Monoclinic TiMoSi2 from first principles

The starting structure is that of TiSi (Pnma), with 1/2 of the Ti replaced by Mo in one ordered arrangement.

We optimised the atoms and lattice with plane-wave PBEsol in VASP, keeping the symmetry. For comparison we relaxed it with the machine-learned potential MACE-MPA-0.

Computing times, on virtual CPUs of a shared server
Method | k-points | One run
PBEsol (VASP) | 8×10×7 | 3 min on 2 CPUs
revTPSS (VASP) | 8×10×7 | 4.7 min on 4 CPUs
MACE-MPA-0 | n/a | under 1 s on 1 CPU
One run is the wall time to compute the 8-atom cell from scratch, at fixed geometry with those k-points, plus any analysis of its bands, orbitals and charges, which differs between methods.

The density of states is a broadened average over interpolated bands, and can be 20% or more from the value at the Fermi level itself.

Property | PBEsol | MACE-MPA-0
Formation energy (eV/atom) | −0.590 | −0.523
Volume per atom (Å³) | 14.19 | 14.40
Bulk modulus (GPa) | n/a | 167
Density of states at E_F (states/eV per atom) | 0.55 | n/a

It has no band gap in PBEsol, and the states at the Fermi level are mainly Mo d and Ti d.

At 0 K, MACE-MPA-0 finds it unstable, with imaginary vibration in a supercell of 64 atoms (down to 76i cm⁻¹).

The crystal is monoclinic, P21/m (No. 11), with a = 4.832 Å, b = 3.982 Å, c = 5.900 Å, β = 91.3°. Its sites are Si 2e (0.144, 3/4, 0.557), 2e (0.342, 3/4, 0.034); Ti 2e (0.358, 1/4, 0.328); Mo 2e (0.146, 1/4, 0.819).